Relaxed structures from a DFT study of Br on Ge's site in Ge (Fd-3m)

They can include metastable forms and reference structures, such as a clean host or a free molecule. Learned potentials proposed many of the starting structures, and made any amorphous part.

A periodic cell (BrGe127, atomic moments summing to 0.5 μB), relaxed in r2SCAN:
128
Lattice="11.353 -11.353 0 11.353 0 11.353 0 -11.353 11.353" pbc="T T T"
Br 11.541 -11.174 1.269
Ge 7.803 -6.379 2.14
Ge 4.976 -3.554 2.14
Ge 10.415 -9.019 2.355
Ge 2.339 -0.938 2.359
Ge 12.058 -13.564 3.63
Ge 9.143 -10.651 3.63
Ge 6.383 -7.808 3.554
Ge 3.543 -4.968 3.554
Ge 10.64 -12.069 4.982
Ge 7.753 -9.222 5.024
Ge 13.481 -9.225 4.985
Ge 4.967 -6.385 4.968
Ge 10.639 -6.382 4.981
Ge 2.13 -3.602 5.026
Ge 7.802 -3.549 4.978
Ge 4.972 -0.713 4.983
Ge 12.055 -16.35 6.42
Ge 9.216 -13.489 6.394
Ge 14.895 -13.484 6.394
Ge 6.355 -10.649 6.419
Ge 12.058 -10.647 6.394
Ge 3.552 -7.8 6.395
Ge 9.22 -7.809 6.395
Ge 6.383 -4.968 6.395
Ge 10.639 -14.905 7.813
Ge 7.801 -12.067 7.811
Ge 13.478 -12.067 7.815
Ge 4.96 -9.224 7.82
Ge 10.639 -9.23 7.814
Ge 16.316 -9.224 7.814
Ge 2.129 -6.393 7.818
Ge 7.809 -6.385 7.813
Ge 13.482 -6.39 7.814
Ge 4.967 -3.544 7.813
Ge 10.641 -3.549 7.81
Ge 7.805 -0.712 7.811
Ge 9.228 -16.322 9.236
Ge 14.904 -16.325 9.225
Ge 6.381 -13.475 9.235
Ge 12.058 -13.487 9.231
Ge 17.738 -13.483 9.234
Ge 9.217 -10.647 9.231
Ge 14.896 -10.644 9.231
Ge 6.381 -7.8 9.225
Ge 12.059 -7.808 9.23
Ge 9.223 -4.967 9.234
Ge 12.162 -19.197 9.267
Ge 3.504 -10.543 9.266
Ge 10.431 -0.918 10.457
Ge 10.692 -17.746 10.607
Ge 7.807 -14.898 10.648
Ge 13.482 -14.908 10.644
Ge 10.643 -12.063 10.648
Ge 4.957 -12.015 10.607
Ge 7.797 -9.225 10.644
Ge 19.142 -9.222 10.648
Ge 4.95 -6.404 10.649
Ge 7.752 -3.602 10.648
Ge 13.483 -3.562 10.649
Ge 16.315 -12.067 10.65
Ge 13.474 -9.23 10.652
Ge 10.639 -6.392 10.652
Ge 16.318 -6.389 10.65
Ge 1.972 -9.378 10.789
Ge 14.848 -19.207 11.971
Ge 9.212 -19.111 12.016
Ge 3.596 -13.496 12.019
Ge 17.703 -16.354 12.071
Ge 6.388 -16.32 12.063
Ge 12.062 -16.323 12.066
Ge 20.5 -13.56 12.073
Ge 9.223 -13.479 12.068
Ge 14.894 -13.487 12.066
Ge 6.379 -10.643 12.066
Ge 12.057 -10.647 12.073
Ge 17.729 -10.643 12.069
Ge 9.216 -7.811 12.066
Ge 14.896 -7.809 12.065
Ge 12.062 -4.975 12.069
Ge 13.518 -17.748 13.441
Ge 4.955 -9.187 13.441
Ge 10.649 -14.897 13.483
Ge 16.314 -14.907 13.486
Ge 7.805 -12.056 13.485
Ge 13.484 -12.065 13.489
Ge 19.144 -12.066 13.487
Ge 10.641 -9.222 13.49
Ge 16.312 -9.225 13.492
Ge 7.799 -6.392 13.486
Ge 13.481 -6.394 13.492
Ge 10.641 -3.564 13.489
Ge 14.945 -21.95 14.921
Ge 17.733 -19.165 14.899
Ge 12.107 -19.114 14.918
Ge 9.23 -16.312 14.906
Ge 14.893 -16.324 14.898
Ge 20.571 -16.332 14.907
Ge 6.39 -13.475 14.906
Ge 12.062 -13.48 14.908
Ge 17.727 -13.486 14.906
Ge 9.222 -10.642 14.908
Ge 14.897 -10.646 14.912
Ge 12.059 -7.808 14.912
Ge 16.323 -17.736 16.314
Ge 13.481 -14.904 16.323
Ge 19.155 -14.904 16.319
Ge 10.65 -12.055 16.326
Ge 16.316 -12.068 16.331
Ge 7.803 -9.223 16.326
Ge 13.486 -9.221 16.332
Ge 10.639 -6.391 16.332
Ge 17.74 -21.993 17.749
Ge 20.578 -19.165 17.748
Ge 14.908 -19.149 17.742
Ge 12.065 -16.318 17.746
Ge 17.736 -16.32 17.743
Ge 9.229 -13.475 17.741
Ge 14.892 -13.481 17.746
Ge 12.066 -10.64 17.749
Ge 19.167 -17.733 19.159
Ge 16.324 -14.893 19.16
Ge 13.525 -12.019 19.17
Ge 10.69 -9.181 19.17
Ge 20.57 -21.941 20.543
Ge 12.114 -13.488 20.543
Ge 17.738 -19.147 20.572
Ge 14.909 -16.32 20.574

A periodic cell (BrGe127, charge +2, atomic moments summing to 0.5 μB), relaxed in r2SCAN:
128
Lattice="11.353 -11.353 0 11.353 0 11.353 0 -11.353 11.353" pbc="T T T"
Ge 7.789 -6.37 2.145
Ge 4.986 -3.567 2.144
Ge 10.434 -9.013 2.338
Ge 2.341 -0.919 2.34
Ge 6.376 -7.806 3.544
Ge 3.545 -4.975 3.545
Ge 12.024 -13.518 3.585
Ge 9.189 -10.684 3.585
Ge 10.647 -12.061 4.999
Ge 7.793 -9.206 4.981
Ge 13.48 -9.228 4.999
Ge 4.969 -6.383 4.97
Ge 10.626 -6.374 4.982
Ge 2.146 -3.561 4.982
Ge 7.805 -3.548 4.968
Ge 4.981 -0.725 4.983
Ge 12.049 -16.315 6.382
Ge 9.217 -13.489 6.394
Ge 14.899 -13.48 6.395
Ge 6.392 -10.657 6.381
Ge 12.062 -10.643 6.41
Ge 3.546 -7.806 6.378
Ge 9.225 -7.806 6.396
Ge 6.387 -4.965 6.384
Ge 10.648 -14.895 7.812
Ge 7.812 -12.059 7.814
Ge 13.485 -12.066 7.818
Ge 4.989 -9.211 7.784
Ge 10.642 -9.222 7.818
Ge 16.316 -9.227 7.813
Ge 2.142 -6.365 7.786
Ge 7.803 -6.383 7.805
Ge 13.48 -6.39 7.813
Ge 4.97 -3.55 7.805
Ge 10.63 -3.57 7.785
Ge 7.785 -0.722 7.787
Ge 12.025 -19.114 9.178
Ge 9.218 -16.311 9.218
Ge 14.9 -16.314 9.225
Ge 6.393 -13.487 9.22
Ge 12.062 -13.479 9.231
Ge 17.733 -13.48 9.226
Ge 3.591 -10.678 9.18
Ge 9.227 -10.643 9.232
Ge 14.899 -10.641 9.23
Ge 6.392 -7.805 9.226
Ge 12.064 -7.806 9.23
Ge 9.226 -4.973 9.226
Ge 2.309 -9.041 10.45
Ge 10.457 -0.892 10.446
Ge 10.647 -17.711 10.645
Ge 7.814 -14.893 10.648
Ge 13.488 -14.894 10.642
Ge 4.993 -12.059 10.647
Ge 10.649 -12.059 10.647
Ge 16.313 -12.068 10.642
Ge 7.813 -9.219 10.643
Ge 13.481 -9.226 10.645
Ge 19.131 -9.227 10.646
Ge 4.98 -6.373 10.633
Ge 10.64 -6.394 10.643
Ge 16.315 -6.39 10.649
Ge 7.794 -3.56 10.633
Ge 13.48 -3.573 10.647
Br 12.068 -21.986 11.944
Ge 9.186 -19.119 12.026
Ge 6.389 -16.319 12.048
Ge 3.588 -13.521 12.03
Ge 14.932 -19.126 12.104
Ge 12.064 -16.3 12.06
Ge 17.74 -16.319 12.076
Ge 9.231 -13.475 12.062
Ge 14.898 -13.479 12.066
Ge 20.546 -13.511 12.105
Ge 6.406 -10.642 12.061
Ge 12.064 -10.641 12.061
Ge 17.719 -10.644 12.06
Ge 9.227 -7.807 12.066
Ge 14.896 -7.808 12.062
Ge 12.062 -4.985 12.06
Ge 13.48 -17.71 13.48
Ge 10.645 -14.892 13.484
Ge 16.317 -14.898 13.481
Ge 7.815 -12.062 13.485
Ge 13.48 -12.06 13.478
Ge 19.129 -12.06 13.481
Ge 4.996 -9.227 13.48
Ge 10.646 -9.226 13.478
Ge 16.311 -9.225 13.483
Ge 7.81 -6.39 13.482
Ge 13.482 -6.394 13.484
Ge 10.648 -3.575 13.48
Ge 14.94 -21.957 14.939
Ge 12.104 -19.121 14.938
Ge 17.745 -19.15 14.907
Ge 9.227 -16.311 14.897
Ge 14.908 -16.313 14.908
Ge 20.569 -16.324 14.907
Ge 6.393 -13.478 14.897
Ge 12.067 -13.476 14.897
Ge 17.732 -13.489 14.908
Ge 9.229 -10.639 14.897
Ge 14.896 -10.647 14.898
Ge 12.059 -7.808 14.896
Ge 16.322 -17.738 16.324
Ge 13.482 -14.896 16.316
Ge 19.157 -14.902 16.324
Ge 10.643 -12.064 16.312
Ge 16.316 -12.061 16.317
Ge 7.811 -9.225 16.315
Ge 13.484 -9.222 16.312
Ge 10.646 -6.389 16.314
Ge 17.737 -21.981 17.735
Ge 14.908 -19.15 17.747
Ge 20.57 -19.149 17.73
Ge 12.077 -16.323 17.734
Ge 17.739 -16.319 17.742
Ge 9.226 -13.479 17.731
Ge 14.908 -13.488 17.732
Ge 12.064 -10.643 17.719
Ge 13.481 -12.061 19.131
Ge 10.646 -9.225 19.128
Ge 19.159 -17.739 19.161
Ge 16.322 -14.901 19.161
Ge 20.534 -21.957 20.532
Ge 12.098 -13.523 20.533
Ge 17.731 -19.149 20.572
Ge 14.908 -16.325 20.572

A periodic cell (BrGe127, charge +1), relaxed in r2SCAN:
128
Lattice="11.353 -11.353 0 11.353 0 11.353 0 -11.353 11.353" pbc="T T T"
Ge 7.784 -6.381 2.148
Ge 4.973 -3.57 2.148
Ge 10.465 -9.056 2.3
Ge 2.297 -0.891 2.301
Ge 12.043 -13.518 3.591
Ge 9.189 -10.662 3.59
Ge 6.376 -7.817 3.558
Ge 3.537 -4.978 3.558
Ge 10.638 -12.068 4.986
Ge 7.78 -9.225 4.992
Ge 13.473 -9.233 4.989
Ge 4.958 -6.396 4.973
Ge 10.626 -6.376 4.992
Ge 2.13 -3.574 4.991
Ge 7.796 -3.557 4.973
Ge 4.978 -0.728 4.993
Ge 12.048 -16.325 6.401
Ge 9.215 -13.492 6.402
Ge 14.892 -13.491 6.401
Ge 6.381 -10.66 6.401
Ge 12.055 -10.652 6.408
Ge 3.536 -7.818 6.391
Ge 9.216 -7.814 6.401
Ge 6.377 -4.978 6.394
Ge 10.637 -14.905 7.815
Ge 7.802 -12.07 7.814
Ge 13.476 -12.072 7.815
Ge 4.975 -9.225 7.796
Ge 10.635 -9.23 7.815
Ge 16.311 -9.231 7.815
Ge 2.129 -6.38 7.797
Ge 7.795 -6.393 7.812
Ge 13.475 -6.395 7.815
Ge 4.961 -3.56 7.811
Ge 10.622 -3.57 7.796
Ge 7.783 -0.731 7.795
Ge 12.016 -19.126 9.192
Ge 9.211 -16.321 9.231
Ge 14.891 -16.324 9.239
Ge 6.385 -13.496 9.231
Ge 12.053 -13.486 9.237
Ge 17.726 -13.489 9.238
Ge 3.581 -10.689 9.192
Ge 9.22 -10.653 9.236
Ge 14.89 -10.649 9.236
Ge 6.382 -7.816 9.24
Ge 12.057 -7.816 9.236
Ge 9.218 -4.98 9.238
Ge 2.304 -9.049 10.436
Ge 10.458 -0.897 10.444
Ge 13.474 -14.902 10.65
Ge 16.306 -12.07 10.648
Ge 7.805 -9.232 10.65
Ge 4.97 -6.384 10.647
Ge 10.636 -6.401 10.649
Ge 7.787 -3.566 10.642
Ge 10.629 -17.729 10.658
Ge 7.797 -14.909 10.65
Ge 4.978 -12.077 10.658
Ge 10.636 -12.07 10.652
Ge 13.475 -9.232 10.652
Ge 19.133 -9.228 10.656
Ge 16.314 -6.393 10.651
Ge 13.479 -3.574 10.656
Br 12.053 -22.008 11.897
Ge 9.185 -19.136 12.064
Ge 14.915 -19.145 12.109
Ge 6.378 -16.329 12.071
Ge 12.054 -16.315 12.075
Ge 17.732 -16.327 12.09
Ge 3.571 -13.521 12.064
Ge 9.216 -13.491 12.07
Ge 14.892 -13.487 12.076
Ge 20.544 -13.516 12.111
Ge 6.392 -10.652 12.075
Ge 12.055 -10.651 12.072
Ge 17.719 -10.651 12.074
Ge 9.219 -7.815 12.077
Ge 14.894 -7.812 12.071
Ge 12.055 -4.987 12.074
Ge 13.463 -17.732 13.494
Ge 10.631 -14.904 13.49
Ge 16.309 -14.904 13.49
Ge 7.803 -12.075 13.489
Ge 13.472 -12.068 13.487
Ge 19.134 -12.061 13.494
Ge 4.975 -9.244 13.496
Ge 10.638 -9.234 13.487
Ge 16.307 -9.23 13.488
Ge 7.802 -6.397 13.491
Ge 13.476 -6.399 13.488
Ge 10.646 -3.572 13.494
Ge 14.921 -21.995 14.946
Ge 17.733 -19.162 14.919
Ge 12.065 -19.138 14.945
Ge 9.218 -16.326 14.911
Ge 14.896 -16.326 14.918
Ge 20.567 -16.33 14.92
Ge 6.38 -13.488 14.911
Ge 12.059 -13.491 14.909
Ge 17.73 -13.493 14.919
Ge 14.894 -10.655 14.91
Ge 9.215 -10.648 14.91
Ge 12.051 -7.812 14.91
Ge 16.312 -17.746 16.33
Ge 13.472 -14.91 16.325
Ge 19.153 -14.907 16.329
Ge 10.633 -12.073 16.314
Ge 16.315 -12.068 16.325
Ge 7.796 -9.234 16.325
Ge 13.475 -9.231 16.315
Ge 10.639 -6.392 16.326
Ge 20.563 -19.158 17.742
Ge 9.218 -13.488 17.741
Ge 14.902 -13.497 17.742
Ge 12.054 -10.653 17.73
Ge 17.729 -21.998 17.755
Ge 14.897 -19.162 17.757
Ge 12.061 -16.33 17.755
Ge 17.732 -16.326 17.75
Ge 13.472 -12.072 19.137
Ge 10.633 -9.235 19.137
Ge 19.15 -17.745 19.164
Ge 16.314 -14.909 19.165
Ge 20.526 -21.975 20.545
Ge 12.087 -13.533 20.545
Ge 17.727 -19.159 20.584
Ge 14.9 -16.334 20.585

A periodic cell (BrGe127, charge +1), relaxed in r2SCAN:
128
Lattice="11.353 -11.353 0 11.353 0 11.353 0 -11.353 11.353" pbc="T T T"
Ge 7.799 -6.374 2.141
Ge 4.979 -3.553 2.141
Ge 10.472 -9.042 2.294
Ge 2.311 -0.884 2.292
Ge 12.051 -13.503 3.579
Ge 9.204 -10.655 3.578
Ge 6.389 -7.804 3.558
Ge 3.55 -4.965 3.558
Ge 10.648 -12.059 4.981
Ge 7.798 -9.218 4.982
Ge 13.483 -9.223 4.982
Ge 4.973 -6.382 4.973
Ge 10.641 -6.37 4.979
Ge 2.136 -3.557 4.981
Ge 7.81 -3.544 4.968
Ge 4.983 -0.713 4.98
Ge 12.059 -16.314 6.396
Ge 9.228 -13.482 6.402
Ge 14.904 -13.477 6.394
Ge 6.394 -10.648 6.396
Ge 12.066 -10.641 6.402
Ge 3.55 -7.803 6.391
Ge 9.23 -7.802 6.393
Ge 6.392 -4.96 6.393
Ge 10.649 -14.895 7.817
Ge 7.813 -12.06 7.814
Ge 13.488 -12.059 7.81
Ge 4.986 -9.213 7.792
Ge 10.647 -9.218 7.809
Ge 16.323 -9.217 7.813
Ge 2.139 -6.37 7.794
Ge 7.809 -6.38 7.805
Ge 13.49 -6.384 7.812
Ge 10.639 -3.555 7.795
Ge 4.973 -3.544 7.806
Ge 7.798 -0.712 7.795
Ge 12.028 -19.116 9.188
Ge 9.222 -16.31 9.233
Ge 14.904 -16.312 9.233
Ge 6.397 -13.485 9.232
Ge 12.069 -13.474 9.234
Ge 17.742 -13.478 9.234
Ge 3.593 -10.677 9.185
Ge 9.235 -10.642 9.232
Ge 14.902 -10.636 9.233
Ge 6.395 -7.802 9.233
Ge 12.072 -7.806 9.232
Ge 9.229 -4.966 9.234
Ge 2.317 -9.038 10.435
Ge 10.459 -0.897 10.434
Ge 13.489 -14.891 10.645
Ge 10.651 -12.058 10.648
Ge 16.317 -12.06 10.641
Ge 7.818 -9.22 10.643
Ge 4.984 -6.37 10.642
Ge 10.649 -6.389 10.64
Ge 16.325 -6.381 10.649
Ge 7.796 -3.559 10.646
Ge 10.641 -17.722 10.653
Ge 7.808 -14.899 10.654
Ge 4.986 -12.064 10.652
Ge 13.486 -9.223 10.65
Ge 19.145 -9.219 10.652
Ge 13.488 -3.56 10.652
Br 12.118 -21.947 11.923
Ge 9.197 -19.128 12.055
Ge 14.935 -19.128 12.103
Ge 6.388 -16.318 12.076
Ge 12.065 -16.304 12.068
Ge 17.741 -16.319 12.089
Ge 3.58 -13.509 12.054
Ge 9.231 -13.477 12.068
Ge 14.904 -13.475 12.074
Ge 20.557 -13.502 12.103
Ge 6.404 -10.642 12.067
Ge 12.067 -10.64 12.072
Ge 17.727 -10.639 12.068
Ge 9.233 -7.803 12.072
Ge 14.905 -7.801 12.067
Ge 12.067 -4.978 12.069
Ge 13.475 -17.722 13.485
Ge 10.646 -14.892 13.484
Ge 16.318 -14.894 13.49
Ge 7.815 -12.062 13.484
Ge 13.485 -12.056 13.485
Ge 19.142 -12.05 13.487
Ge 4.987 -9.234 13.486
Ge 10.651 -9.221 13.485
Ge 16.321 -9.214 13.485
Ge 7.813 -6.39 13.488
Ge 13.492 -6.385 13.485
Ge 10.655 -3.563 13.487
Ge 14.927 -21.982 14.934
Ge 17.744 -19.158 14.914
Ge 12.079 -19.132 14.934
Ge 9.231 -16.314 14.905
Ge 14.903 -16.317 14.915
Ge 20.576 -16.319 14.915
Ge 6.392 -13.476 14.906
Ge 12.07 -13.48 14.907
Ge 17.74 -13.482 14.917
Ge 9.228 -10.638 14.907
Ge 14.908 -10.639 14.906
Ge 12.067 -7.798 14.905
Ge 16.322 -17.739 16.322
Ge 13.48 -14.9 16.324
Ge 19.164 -14.897 16.329
Ge 10.643 -12.065 16.311
Ge 16.322 -12.056 16.323
Ge 7.808 -9.227 16.324
Ge 13.49 -9.215 16.313
Ge 10.65 -6.383 16.321
Ge 17.735 -21.99 17.749
Ge 20.572 -19.148 17.739
Ge 17.741 -16.32 17.746
Ge 9.229 -13.477 17.743
Ge 14.911 -13.489 17.74
Ge 12.066 -10.641 17.722
Ge 14.907 -19.153 17.752
Ge 12.069 -16.324 17.75
Ge 13.482 -12.059 19.131
Ge 10.648 -9.225 19.132
Ge 19.163 -17.733 19.162
Ge 16.328 -14.898 19.163
Ge 20.55 -21.961 20.549
Ge 12.099 -13.511 20.547
Ge 17.74 -19.146 20.583
Ge 14.913 -16.32 20.583

A periodic cell (BrGe53, charge -1), relaxed in r2SCAN:
54
Lattice="8.5147 -8.5147 0 8.5147 0 8.5147 0 -8.5147 8.5147" pbc="T T T"
Br 9.341 -7.657 2.108
Ge 4.936 -3.55 2.141
Ge 7.45 -6.066 2.409
Ge 2.418 -1.029 2.412
Ge 3.498 -4.984 3.542
Ge 9.188 -10.765 3.599
Ge 6.231 -7.811 3.597
Ge 7.788 -9.21 4.91
Ge 10.608 -6.392 4.933
Ge 4.859 -6.382 5.02
Ge 2.1 -3.624 5.022
Ge 7.761 -3.453 5.057
Ge 5.031 -0.724 5.053
Ge 6.357 -10.646 6.307
Ge 9.175 -13.574 6.382
Ge 12.055 -10.678 6.397
Ge 3.429 -7.832 6.376
Ge 9.194 -7.807 6.364
Ge 6.321 -4.946 6.398
Ge 7.788 -12.055 7.722
Ge 4.947 -9.216 7.723
Ge 13.444 -6.4 7.744
Ge 10.6 -3.554 7.747
Ge 10.617 -9.234 7.766
Ge 1.714 -6.779 7.821
Ge 7.766 -6.383 7.765
Ge 4.921 -3.563 7.881
Ge 11.854 -13.661 9.05
Ge 15.033 -10.48 9.045
Ge 6.298 -13.415 9.143
Ge 3.583 -10.699 9.148
Ge 9.183 -10.655 9.19
Ge 6.351 -7.823 9.188
Ge 12.03 -7.799 9.196
Ge 9.197 -4.966 9.196
Ge 10.6 -12.125 10.545
Ge 13.489 -9.234 10.544
Ge 4.881 -6.402 10.541
Ge 7.764 -3.507 10.545
Ge 7.776 -9.229 10.606
Ge 10.601 -6.394 10.609
Ge 14.838 -13.471 11.94
Ge 12.044 -10.676 11.943
Ge 9.186 -7.81 12.043
Ge 6.371 -10.63 12.069
Ge 12.173 -16.327 12.154
Ge 9.185 -13.345 12.157
Ge 13.446 -12.07 13.392
Ge 10.643 -9.274 13.381
Ge 7.727 -6.351 13.383
Ge 12.035 -13.478 14.849
Ge 14.973 -16.306 14.929
Ge 9.207 -10.54 14.936
Ge 8.181 -8.815 16.391

A periodic cell (BrGe127, charge -1), relaxed in r2SCAN:
128
Lattice="11.353 -11.353 0 11.353 0 11.353 0 -11.353 11.353" pbc="T T T"
Br 12.174 -10.532 2.05
Ge 7.801 -6.373 2.138
Ge 4.98 -3.551 2.137
Ge 10.323 -8.905 2.444
Ge 2.447 -1.03 2.445
Ge 12.063 -13.595 3.64
Ge 9.111 -10.641 3.639
Ge 6.38 -7.8 3.562
Ge 3.554 -4.971 3.562
Ge 10.659 -12.046 4.966
Ge 7.743 -9.202 5.047
Ge 13.477 -9.229 4.977
Ge 4.971 -6.382 4.979
Ge 2.152 -3.609 5.047
Ge 7.807 -3.545 4.986
Ge 10.625 -6.298 5.065
Ge 5.055 -0.728 5.066
Ge 12.06 -16.355 6.436
Ge 9.232 -13.475 6.378
Ge 14.923 -13.497 6.433
Ge 6.35 -10.645 6.436
Ge 12.066 -10.64 6.409
Ge 3.545 -7.807 6.396
Ge 9.209 -7.783 6.433
Ge 6.388 -4.966 6.415
Ge 10.642 -14.893 7.803
Ge 7.812 -12.065 7.803
Ge 13.487 -12.063 7.819
Ge 4.939 -9.229 7.834
Ge 10.642 -9.219 7.819
Ge 16.324 -9.216 7.811
Ge 2.124 -6.414 7.834
Ge 13.489 -6.382 7.81
Ge 7.793 -6.37 7.859
Ge 4.983 -3.56 7.859
Ge 10.656 -3.5 7.852
Ge 7.853 -0.696 7.851
Ge 12.08 -19.215 9.217
Ge 9.222 -16.321 9.214
Ge 6.384 -13.484 9.215
Ge 12.063 -13.485 9.238
Ge 3.49 -10.626 9.215
Ge 9.22 -10.643 9.237
Ge 14.909 -10.64 9.238
Ge 12.065 -7.796 9.237
Ge 14.904 -16.353 9.256
Ge 17.777 -13.481 9.256
Ge 6.352 -7.801 9.257
Ge 9.223 -4.928 9.257
Ge 10.677 -17.737 10.596
Ge 7.801 -14.904 10.635
Ge 13.484 -14.91 10.647
Ge 10.646 -12.059 10.649
Ge 16.333 -12.062 10.646
Ge 4.968 -12.028 10.596
Ge 19.166 -9.252 10.602
Ge 7.796 -9.221 10.647
Ge 13.483 -9.221 10.646
Ge 10.643 -6.373 10.646
Ge 16.329 -6.375 10.643
Ge 13.454 -3.539 10.603
Ge 1.805 -9.549 10.652
Ge 4.904 -6.448 10.711
Ge 7.867 -3.485 10.712
Ge 10.996 -0.356 10.7
Ge 20.757 -13.302 11.948
Ge 14.725 -19.334 11.951
Ge 9.181 -19.105 11.995
Ge 17.739 -16.319 12.046
Ge 3.6 -13.524 11.995
Ge 6.391 -16.316 12.078
Ge 12.056 -16.33 12.067
Ge 9.22 -13.486 12.062
Ge 14.91 -13.486 12.065
Ge 6.376 -10.65 12.067
Ge 12.066 -10.639 12.076
Ge 17.751 -10.633 12.067
Ge 9.219 -7.796 12.066
Ge 14.908 -7.797 12.064
Ge 12.073 -4.955 12.066
Ge 13.479 -17.788 13.436
Ge 19.202 -12.067 13.432
Ge 4.92 -9.227 13.438
Ge 10.639 -3.504 13.431
Ge 10.641 -14.903 13.477
Ge 16.328 -14.91 13.479
Ge 7.804 -12.065 13.476
Ge 13.491 -12.066 13.479
Ge 10.64 -9.215 13.479
Ge 16.326 -9.218 13.477
Ge 7.795 -6.378 13.479
Ge 13.488 -6.38 13.479
Ge 17.709 -19.172 14.873
Ge 9.223 -16.306 14.921
Ge 14.887 -16.35 14.871
Ge 20.589 -16.293 14.871
Ge 6.401 -13.482 14.92
Ge 12.06 -13.483 14.9
Ge 17.766 -13.468 14.872
Ge 9.224 -10.647 14.9
Ge 14.907 -10.637 14.901
Ge 12.068 -7.798 14.902
Ge 15.028 -22.008 15.017
Ge 12.052 -19.032 15.017
Ge 16.315 -17.743 16.305
Ge 13.484 -14.918 16.295
Ge 19.166 -14.892 16.301
Ge 10.649 -12.059 16.319
Ge 16.344 -12.058 16.297
Ge 7.789 -9.223 16.295
Ge 13.482 -9.224 16.317
Ge 10.647 -6.361 16.297
Ge 14.902 -19.157 17.744
Ge 20.566 -19.142 17.691
Ge 17.742 -16.317 17.722
Ge 14.917 -13.493 17.69
Ge 12.065 -10.641 17.745
Ge 17.797 -21.983 17.805
Ge 12.075 -16.262 17.806
Ge 9.234 -13.472 17.756
Ge 19.158 -17.738 19.135
Ge 16.321 -14.9 19.134
Ge 13.512 -12.093 19.114
Ge 10.614 -9.193 19.114
Ge 20.658 -22.011 20.594
Ge 17.747 -19.15 20.578
Ge 14.907 -16.311 20.576
Ge 12.048 -13.401 20.596

A periodic cell (BrGe53, charge -1), relaxed in r2SCAN:
54
Lattice="8.5147 -8.5147 0 8.5147 0 8.5147 0 -8.5147 8.5147" pbc="T T T"
Br 7.981 -8.091 0.957
Ge 5.012 -3.559 2.139
Ge 7.493 -6.063 2.401
Ge 9.393 -10.484 3.316
Ge 3.553 -4.973 3.543
Ge 6.27 -7.814 3.618
Ge 7.9 -9.206 4.832
Ge 10.741 -6.43 4.915
Ge 2.059 -3.549 4.868
Ge 4.978 -0.763 4.898
Ge 4.871 -6.424 5.036
Ge 7.852 -3.575 4.967
Ge 6.528 -10.656 6.281
Ge 12.059 -10.706 6.304
Ge 9.271 -7.81 6.329
Ge 6.4 -5.012 6.357
Ge 9.4 -13.618 6.476
Ge 3.561 -7.857 6.499
Ge 7.529 -1.031 7.472
Ge 7.924 -12.088 7.707
Ge 5.096 -9.297 7.731
Ge 10.686 -9.252 7.731
Ge 4.868 -3.695 7.734
Ge 7.858 -6.407 7.76
Ge 13.554 -6.424 7.765
Ge 10.776 -3.567 7.794
Ge 2.001 -6.819 8.125
Ge 6.394 -13.391 9.14
Ge 14.771 -10.813 9.146
Ge 12.025 -13.642 9.179
Ge 9.274 -10.658 9.188
Ge 3.667 -10.637 9.224
Ge 6.445 -7.828 9.193
Ge 12.089 -7.823 9.168
Ge 9.279 -4.964 9.164
Ge 2.228 -8.968 10.256
Ge 10.705 -12.096 10.568
Ge 13.478 -9.26 10.585
Ge 7.874 -9.232 10.609
Ge 5.058 -6.384 10.62
Ge 10.69 -6.391 10.587
Ge 7.885 -3.498 10.559
Ge 12.12 -16.37 11.966
Ge 15.012 -13.459 11.998
Ge 6.468 -10.659 12.042
Ge 12.097 -10.677 12.038
Ge 9.291 -7.814 12.038
Ge 9.317 -13.471 12.064
Ge 13.571 -12.076 13.42
Ge 7.913 -6.348 13.444
Ge 10.726 -9.219 13.458
Ge 14.909 -16.313 14.743
Ge 12.156 -13.5 14.854
Ge 9.349 -10.696 14.863

A periodic cell (BrGe53, charge -3), relaxed in r2SCAN:
54
Lattice="8.5147 -8.5147 0 8.5147 0 8.5147 0 -8.5147 8.5147" pbc="T T T"
Ge 4.756 -3.301 2.167
Ge 7.24 -5.811 2.649
Ge 9.536 -10.419 3.35
Ge 6.371 -7.849 3.634
Ge 3.557 -4.943 3.61
Ge 7.956 -9.25 4.879
Ge 10.696 -6.489 4.908
Ge 4.981 -6.401 5.013
Ge 2.096 -3.531 4.978
Ge 5.011 -0.612 5.031
Ge 7.819 -3.51 5.066
Ge 6.527 -10.681 6.319
Ge 12.141 -10.686 6.389
Ge 3.681 -7.897 6.372
Ge 9.257 -7.817 6.412
Ge 9.413 -13.619 6.474
Ge 6.409 -4.991 6.471
Ge 7.891 -12.127 7.778
Ge 5.072 -9.337 7.765
Ge 10.7 -9.266 7.802
Ge 13.581 -6.43 7.825
Ge 10.758 -3.637 7.782
Ge 2.247 -6.743 7.921
Ge 7.846 -6.423 7.871
Ge 4.984 -3.573 7.89
Ge 8.195 -0.752 8.018
Br 8.309 -15.104 9.237
Ge 12.122 -13.636 9.232
Ge 6.135 -13.183 9.241
Ge 9.263 -10.681 9.244
Ge 15.049 -10.692 9.227
Ge 3.371 -10.458 9.202
Ge 12.113 -7.829 9.247
Ge 6.389 -7.854 9.261
Ge 9.277 -4.966 9.266
Ge 1.687 -8.709 9.779
Ge 10.683 -12.158 10.616
Ge 13.565 -9.278 10.614
Ge 7.836 -9.262 10.674
Ge 10.69 -6.41 10.678
Ge 4.955 -6.5 10.759
Ge 7.924 -3.522 10.754
Ge 11.872 -16.594 11.92
Ge 12.13 -10.724 12.042
Ge 15.001 -13.568 12.059
Ge 9.283 -7.857 12.119
Ge 9.249 -13.423 12.215
Ge 6.375 -10.611 12.156
Ge 13.575 -12.139 13.46
Ge 10.727 -9.316 13.489
Ge 7.879 -6.432 13.563
Ge 12.136 -13.591 14.865
Ge 9.301 -10.724 14.954
Ge 15.104 -16.445 15.068
